Computed properties of CoRh2Ni3Zn6 (Immm)

CoRh2Ni3Zn6 was derived from RhNiZn2 (Fm-3m) by replacing 33.3% of the Rh by Co in an ordered pattern.

Method
r2SCAN: meta-GGA DFT, gave the structure
HSE06: hybrid DFT, relaxed for itself
PBEsol: plane-wave DFT, relaxed for itself

Computing times, on virtual CPUs of a shared AMD EPYC server
Method | k-points | One run
r2SCAN | 7×7×7 | 2 min on 1 CPU
PBEsol | 7×7×7 | 58 s on 1 CPU
r2SCAN (second run) | 7×7×7 | 75 s on 1 CPU
HSE06 | 7×7×7 | 92 s on 12 CPUs
One run is the wall time to compute the 12-atom cell from scratch, at fixed geometry with those k-points, plus any analysis of its bands, orbitals and charges, which differs between methods.

The properties listed below are for a state with no moment on Co or Ni. HSE06 tends to make a metal's bands too wide and its moments too large, so a GGA is often nearer to measurement. The density of states is a broadened average over interpolated bands, and can be 20% or more from the value at the Fermi level itself.

Structure
The crystal is orthorhombic (Immm). Its primitive cell in POSCAR format:
CoRh2Ni3Zn6
1.0
2.8939 -2.8939 0
0 0 5.7981
-5.7889 -2.895 -2.899
Ni Zn Co Rh
3 6 1 2
Direct
0.9989 0.9989 0.9979
0.3344 0.3344 0.6688
0.6667 0.6667 0.3333
0.8296 0.0853 0.6592
0.1667 0.406 0.3333
0.5037 0.7594 0.0074
0.5037 0.2481 0.0074
0.8296 0.574 0.6592
0.1667 0.9274 0.3333
0.6667 0.1667 0.3333
0.0007 0.5007 0.0013
0.3327 0.8327 0.6653

Properties
Property | r2SCAN | HSE06 | PBEsol
Formation energy (eV/atom) | −0.259 | −0.266 | −0.268
Volume per atom (Å³) | 12.14 | 12.31 | 12.03
Bulk modulus (GPa) | n/a | n/a | 185
Density of states within 0.4 eV of E_F (states/eV per atom) | 0.49 | 0.32 | 0.58
Shear modulus (GPa) | n/a | n/a | 72

It has no band gap in r2SCAN, and the states at the Fermi level are mainly Ni d, Co d and Rh d. It has none in HSE06 either. The machine-learned potential MACE-MPA-0 disagrees on the shear modulus, giving 50 GPa.

Stability
At 0 K, r2SCAN finds no imaginary vibration at the zone centre. Its r2SCAN energy of mixing from RhNiZn2 and CoNiZn2 in the Fm-3m structure is +5 meV/atom.